Relaxed structures: HfVN2

The V and Hf atoms of HfVN2 were arranged in different patterns on the sites that they share. All patterns used one cell of 16 atoms with 8 of these sites, and the atoms and the lattice relaxed.

HfVN2 (Pmma), Pmm2 order with 67% unlike pairs, spin-polarized, relaxed in PBE:
{"group": "Pmma", "cell": {"a": 5.344, "b": 3.005, "c": 5.192}, "sites": [["Hf", "2f", 0.25, 0.5, 0.1694], ["N", "2a", 0, 0, 0], ["N", "2d", 0, 0.5, 0.5], ["V", "2e", 0.25, 0, 0.6616]]}

HfVN2 (Pmmn), Pmm2 order with 50% unlike pairs, relaxed in PBE:
{"group": "Pmmn", "origin": 2, "cell": {"a": 2.993, "b": 5.334, "c": 5.116}, "sites": [["Hf", "2b", 0.25, 0.75, 0.9089], ["N", "4e", 0.25, 0.5055, 0.2669], ["V", "2a", 0.25, 0.25, 0.586]]}
